Relaxed structures: Sc2GeTe4

Films of Sc2GeTe4 with (100) faces were cut to different thicknesses. Each has the bulk's composition, and bare surfaces. Indices refer to the conventional cell of the ordered crystal (I-4m2). The in-plane lattice was held at the bulk's, and all atoms relaxed.

The (100) surface of Sc2GeTe4 (I-4m2), 5.8 Å film, relaxed in r2SCAN (VASP):
14
Lattice="5.9111 0 0 0 11.7108 0 0 0 15.9131" pbc="T T F"
Te 2.956 9.001 6.072
Te 0 6.009 6.163
Te 2.956 2.786 6.367
Ge 2.956 5.583 6.458
Te 0 0.005 6.736
Sc 0 8.84 6.776
Sc 2.956 11.691 6.964
Sc 0 5.836 8.949
Sc 2.956 2.985 9.137
Te 2.956 5.861 9.177
Te 0 8.641 9.547
Ge 0 11.439 9.455
Te 2.956 0.153 9.75
Te 0 3.145 9.841

The (100) surface of Sc2GeTe4 (I-4m2), 8.7 Å film, relaxed in r2SCAN (VASP):
21
Lattice="5.9111 0 0 0 11.7108 0 0 0 18.8263" pbc="T T F"
Te 2.956 8.932 5.948
Te 0 11.695 6.373
Te 2.956 2.794 6.489
Te 0 5.991 6.463
Ge 2.956 5.458 6.639
Sc 0 8.831 6.631
Sc 2.956 11.673 6.579
Ge 0 0.218 9.413
Te 0 3.042 9.413
Sc 2.956 2.953 9.413
Sc 0 5.92 9.413
Te 2.956 5.904 9.413
Te 0 8.839 9.413
Te 2.956 11.69 9.413
Ge 2.956 5.458 12.187
Sc 0 8.831 12.195
Sc 2.956 11.673 12.247
Te 2.956 2.794 12.337
Te 0 5.991 12.363
Te 0 11.695 12.453
Te 2.956 8.932 12.879
